Relaxed structures: Cd5S2Se2Te

One point defect at a time was put into Cd5S2Se2Te: Te-on-Se antisite (site 2 of 2); Cd vacancy (next to 3 S and 1 Se); Cu interstitial. The perfect cell has 30 atoms. Its lattice was held, and the atoms relaxed.

Cd5S2Se2Te (P1), relaxed in r2SCAN:
30
Lattice="-1.6539 -4.3258 5.8562 1.6539 -8.6516 -5.8562 11.2521 2.1629 0.025" pbc="T T T"
Cd 12.666 -6.489 -5.772
Cd 10.043 -8.652 -3.337
Cd 10.043 -4.326 -3.337
Se 5.479 -6.489 -3.202
Cd 2.892 -6.489 -2.59
S 9.566 -6.489 -2.024
S 9.566 -2.163 -2.024
Cd 7.154 -6.488 -1.145
Cd 7.154 -2.163 -1.145
Te 2.419 -8.652 -0.883
Te 2.419 -4.326 -0.883
Cd 11.012 -6.489 0.084
Cd 11.012 -2.163 0.084
Se 6.813 -8.651 0.356
Se 6.813 -4.326 0.356
Se 6.813 0 0.356
Cd 4.31 -8.651 1.192
Cd 4.31 -4.325 1.192
Cd 4.31 0 1.192
S 10.718 -8.652 1.452
S 10.718 -4.326 1.452
S 10.718 0 1.452
Cd 8.389 -4.326 2.519
Se 3.825 -6.489 2.654
Se 3.825 -2.163 2.654
Cd 1.238 -6.489 3.266
Cd 1.238 -2.163 3.266
S 7.913 -2.163 3.832
Cd 5.5 -2.163 4.711
Te 0.766 -4.326 4.973

Cd5S2Se2Te (P1), relaxed in PBEsol:
30
Lattice="-1.64 -4.284 5.8074 1.64 -8.5679 -5.8074 11.1449 2.142 0.0211" pbc="T T T"
Cd 12.548 -6.426 -5.727
Cd 9.951 -8.568 -3.311
Cd 9.951 -4.284 -3.311
Se 5.424 -6.426 -3.178
Cd 2.861 -6.426 -2.568
S 9.477 -6.426 -2.01
S 9.477 -2.142 -2.01
Cd 7.087 -6.425 -1.14
Cd 7.087 -2.141 -1.14
Te 2.396 -8.568 -0.876
Te 2.396 -4.284 -0.876
Cd 10.908 -6.426 0.08
Cd 10.908 -2.142 0.08
Se 6.75 -8.568 0.351
Se 6.75 -4.284 0.351
Se 6.75 0 0.351
Cd 4.269 -8.567 1.179
Cd 4.269 -4.284 1.179
Cd 4.269 0 1.179
S 10.616 -8.569 1.435
S 10.616 -4.285 1.435
S 10.616 -0.001 1.435
Cd 8.311 -4.284 2.497
Se 3.784 -6.426 2.629
Se 3.784 -2.142 2.629
Cd 1.221 -6.426 3.24
Cd 1.221 -2.142 3.24
S 7.837 -2.142 3.797
Cd 5.447 -2.141 4.667
Te 0.756 -4.284 4.932

A neutral Te-on-Se antisite (site 2 of 2) in Cd5S2Se2Te (P1), 30-atom cell, relaxed in r2SCAN:
30
Lattice="-1.6539 -4.3258 5.8562 1.6539 -8.6516 -5.8562 11.2521 2.1629 0.025" pbc="T T T"
Cd 12.646 -6.504 -5.747
Cd 5.826 -8.625 -4.642
Cd 10.064 -4.34 -3.346
Cd 10.136 -8.635 -3.242
Se 5.449 -6.458 -3.178
Cd 2.87 -6.473 -2.568
S 9.581 -6.468 -1.991
S 9.595 -2.183 -2.043
Cd 7.176 -10.707 -1.227
Cd 7.158 -6.491 -1.153
Cd 7.172 -2.266 -1.226
Te 2.406 -8.657 -0.893
Te 2.406 -4.315 -0.871
Cd 11.016 -6.474 0.115
Cd 10.998 -2.165 0.09
Se 6.815 -8.628 0.36
Se 6.818 -4.352 0.363
Te 6.811 0.003 0.355
Cd 4.304 -8.671 1.158
Cd 4.316 -4.331 1.179
S 10.728 -8.654 1.449
S 10.722 -4.318 1.466
S 10.757 -0.008 1.467
Cd 8.393 -4.327 2.524
Se 3.818 -6.509 2.612
Se 3.806 -2.17 2.632
Cd 1.252 -6.496 3.271
Cd 1.254 -2.174 3.285
S 7.945 -2.163 3.837
Te 0.716 -4.334 4.952

A neutral Te-on-Se antisite (site 2 of 2) in Cd5S2Se2Te (P1), 30-atom cell, relaxed in PBEsol:
30
Lattice="-1.64 -4.284 5.8074 1.64 -8.5679 -5.8074 11.1449 2.142 0.0211" pbc="T T T"
Cd 12.528 -6.44 -5.703
Cd 5.772 -8.54 -4.606
Cd 9.972 -4.298 -3.319
Cd 10.039 -8.551 -3.219
Se 5.395 -6.395 -3.153
Cd 2.839 -6.41 -2.544
S 9.491 -6.406 -1.978
S 9.505 -2.161 -2.029
Cd 7.108 -10.605 -1.219
Cd 7.105 -2.242 -1.219
Cd 7.092 -6.429 -1.146
Te 2.384 -8.574 -0.886
Te 2.382 -4.272 -0.862
Cd 10.913 -6.412 0.109
Cd 10.893 -2.144 0.086
Se 6.752 -8.545 0.357
Se 6.756 -4.309 0.357
Te 6.746 0.003 0.351
Cd 4.263 -8.587 1.145
Cd 4.276 -4.288 1.166
S 10.627 -8.57 1.433
S 10.621 -4.277 1.449
S 10.652 -0.009 1.45
Cd 8.315 -4.285 2.501
Se 3.778 -6.446 2.587
Se 3.767 -2.149 2.608
Cd 1.236 -6.434 3.244
Cd 1.237 -2.153 3.257
S 7.868 -2.143 3.802
Te 0.707 -4.293 4.911

A neutral Cd vacancy (next to 3 S and 1 Se) in Cd5S2Se2Te (P1), 30-atom cell, relaxed in r2SCAN:
29
Lattice="-1.6539 -4.3258 5.8562 1.6539 -8.6516 -5.8562 11.2521 2.1629 0.025" pbc="T T T"
Cd 12.58 -6.54 -5.816
Cd 10.013 -4.348 -3.328
Se 5.463 -6.494 -3.207
Cd 2.869 -6.519 -2.657
S 9.56 -6.459 -2.065
S 9.552 -2.163 -2.025
Cd 7.231 -6.478 -1.179
Cd 7.154 -2.086 -1.082
Te 2.416 -8.657 -0.872
Te 2.405 -4.352 -0.877
Cd 10.929 -6.479 0.016
Cd 10.948 -2.123 0.12
Se 6.813 -8.655 0.315
Se 6.794 -4.321 0.352
Se 6.932 -0.008 0.501
Cd 4.345 -8.656 1.194
Cd 4.309 -4.314 1.212
Cd 4.434 -0.013 1.194
S 10.706 -8.649 1.414
S 10.719 0.009 1.433
S 10.714 -4.324 1.462
Cd 8.359 -4.291 2.563
Se 3.819 -6.489 2.674
Se 3.825 -2.154 2.691
Cd 1.2 -2.164 3.177
Cd 1.226 -6.484 3.263
S 7.907 -2.16 3.797
Cd 5.586 -2.268 4.751
Te 0.793 -4.299 5.01

A neutral Cd vacancy (next to 3 S and 1 Se) in Cd5S2Se2Te (P1), 30-atom cell, relaxed in PBEsol:
29
Lattice="-1.64 -4.284 5.8074 1.64 -8.5679 -5.8074 11.1449 2.142 0.0211" pbc="T T T"
Cd 12.472 -6.487 -5.778
Cd 9.916 -4.306 -3.303
Se 5.41 -6.434 -3.185
Cd 2.835 -6.458 -2.636
S 9.475 -6.414 -2.067
S 9.462 -2.142 -2.011
Cd 7.166 -6.411 -1.174
Cd 7.086 -2.051 -1.07
Te 2.39 -8.576 -0.866
Te 2.385 -4.31 -0.873
Cd 10.826 -6.413 0.009
Cd 10.858 -2.097 0.112
Se 6.749 -8.574 0.305
Se 6.733 -4.275 0.345
Se 6.901 -0.009 0.538
Cd 4.299 -8.57 1.182
Cd 4.266 -4.27 1.201
Cd 4.403 -0.017 1.177
S 10.6 -8.569 1.39
S 10.609 -4.28 1.442
S 10.58 0.008 1.425
Cd 8.278 -4.248 2.543
Se 3.779 -6.424 2.655
Se 3.783 -2.131 2.672
Cd 1.175 -2.144 3.145
Cd 1.205 -6.416 3.239
S 7.831 -2.124 3.753
Cd 5.531 -2.265 4.714
Te 0.786 -4.253 4.972

A neutral Cu interstitial in Cd5S2Se2Te (P1), 30-atom cell, relaxed in r2SCAN:
31
Lattice="-1.6539 -4.3258 5.8562 1.6539 -8.6516 -5.8562 11.2521 2.1629 0.025" pbc="T T T"
Cd 12.671 -6.48 -5.795
Cd 10.038 -8.643 -3.357
Cd 10.055 -4.357 -3.311
Se 5.466 -6.547 -3.164
Cd 2.88 -6.504 -2.625
S 9.625 -2.148 -2.078
S 9.571 -6.507 -2.021
Cd 7.257 -2.137 -1.176
Cd 7.175 -6.51 -1.133
Te 2.403 -8.727 -0.854
Te 2.419 -4.261 -0.872
Cd 10.959 -6.512 0.106
Cd 10.969 -2.142 0.079
Cu 3.144 -6.495 0.214
Se 6.865 -4.3 0.297
Se 6.83 -0.001 0.317
Se 6.863 -8.67 0.361
Cd 4.34 0.013 1.14
Cd 4.407 -8.809 1.218
Cd 4.426 -4.181 1.201
S 10.729 -4.32 1.417
S 10.717 0.022 1.431
S 10.723 -8.672 1.464
Cd 8.403 -4.298 2.49
Se 3.844 -6.486 2.567
Se 3.859 -2.104 2.669
Cd 1.268 -6.421 3.174
Cd 1.281 -2.224 3.155
S 7.949 -2.153 3.803
Cd 5.568 -2.162 4.71
Te 0.779 -4.317 4.942

A neutral Cu interstitial in Cd5S2Se2Te (P1), 30-atom cell, relaxed in PBEsol:
31
Lattice="-1.64 -4.284 5.8074 1.64 -8.5679 -5.8074 11.1449 2.142 0.0211" pbc="T T T"
Cd 12.557 -6.414 -5.747
Cd 9.945 -8.558 -3.328
Cd 9.96 -4.318 -3.286
Se 5.406 -6.485 -3.14
Cd 2.843 -6.44 -2.581
S 9.539 -2.127 -2.066
S 9.478 -6.446 -2.004
Cd 7.197 -2.115 -1.164
Cd 7.101 -6.449 -1.129
Te 2.394 -4.202 -0.865
Te 2.376 -8.658 -0.846
Cd 10.856 -6.451 0.104
Cd 10.869 -2.122 0.073
Cu 3.123 -6.432 0.207
Se 6.803 -4.259 0.293
Se 6.766 0.001 0.316
Se 6.798 -8.588 0.357
Cd 4.294 0.015 1.124
Cd 4.358 -8.72 1.204
Cd 4.38 -4.147 1.184
S 10.621 -4.277 1.396
S 10.612 0.022 1.412
S 10.622 -8.589 1.455
Cd 8.322 -4.254 2.469
Se 3.813 -6.423 2.55
Se 3.824 -2.084 2.641
Cd 1.257 -6.358 3.13
Cd 1.268 -2.205 3.123
S 7.875 -2.131 3.772
Cd 5.515 -2.141 4.667
Te 0.769 -4.278 4.895
